Relaxed structures: Fe3O4

In Fe3O4, every O atom was replaced by N or S. Each began in the structure of Fe3O4, and the atoms and the lattice relaxed within its symmetry.

Fe3O4 (Fd-3m), spin-polarized, unstable to distortion according to a learned potential, relaxed in PBE (VASP):
{"group": "Fd-3m", "origin": 2, "cell": {"a": 8.391}, "sites": [["Fe", "8a", 0.125, 0.125, 0.125], ["Fe", "16d", 0, 0, 0.5], ["O", "32e", 0.0045, 0.0045, 0.7455]]}

Fe3N4 (Fd-3m), spin-polarized, relaxed in PBE (VASP):
{"group": "Fd-3m", "origin": 2, "cell": {"a": 7.949}, "sites": [["Fe", "8a", 0.125, 0.125, 0.125], ["Fe", "16d", 0, 0, 0.5], ["N", "32e", 0.0042, 0.0042, 0.7458]]}

Fe3S4 (Fd-3m), spin-polarized, unstable to distortion according to a learned potential, relaxed in PBE (VASP):
{"group": "Fd-3m", "origin": 2, "cell": {"a": 9.478}, "sites": [["Fe", "8a", 0.125, 0.125, 0.125], ["Fe", "16d", 0, 0, 0.5], ["S", "32e", 0.0052, 0.0052, 0.7448]]}

Fe3N4 (Fd-3m), held on the lattice of Fe3O4, spin-polarized, relaxed in PBE (VASP):
{"group": "Fd-3m", "origin": 2, "cell": {"a": 8.391}, "sites": [["Fe", "8a", 0.125, 0.125, 0.125], ["Fe", "16d", 0, 0, 0.5], ["N", "32e", 0.0094, 0.0094, 0.7406]]}
